Relaxed structures: SrCaMg4

The amount of Cd in SrCaMg4 was varied, by putting it in place of one Mg atom (site 2 of 2) in cells of 36 and 12 atoms. In each cell the atoms and the lattice relaxed.

Cd substituting for Mg (site 2 of 2) in SrCaMg4 (P63mc), 4.17% Cd, relaxed in PBEsol (VASP):
{"group": "P31m", "cell": {"a": 10.918, "c": 10.026}, "sites": [["Ca", "3c", 0, 0.3331, 0.4399], ["Ca", "3c", 0, 0.6684, 0.9394], ["Cd", "1a", 0, 0, 0.0003], ["Mg", "1a", 0, 0, 0.4995], ["Mg", "2b", "1/3", "2/3", 0.4992], ["Mg", "2b", "1/3", "2/3", 0.999], ["Mg", "3c", 0, 0.1662, 0.7547], ["Mg", "3c", 0, 0.8333, 0.2461], ["Mg", "6d", 0.1648, 0.4975, 0.7496], ["Mg", "6d", 0.1649, 0.6671, 0.2493], ["Sr", "3c", 0, 0.3315, 0.062], ["Sr", "3c", 0, 0.6674, 0.5614]]}

Cd substituting for Mg (site 2 of 2) in SrCaMg4 (P63mc), 12.5% Cd, relaxed in PBEsol (VASP):
12
Lattice="6.268 0 0 -3.134 5.4282 0 0 0 9.9669" pbc="T T T"
Cd 0 0 0.009
Ca 0 3.619 0.604
Mg 1.571 0.907 2.446
Mg 4.697 0.907 2.446
Mg 3.134 3.614 2.446
Sr 0 3.619 4.39
Mg 0 0 4.995
Ca 3.134 1.809 5.564
Mg 0 1.816 7.522
Mg -1.562 4.52 7.522
Mg 1.561 4.52 7.522
Sr 3.134 1.809 9.35
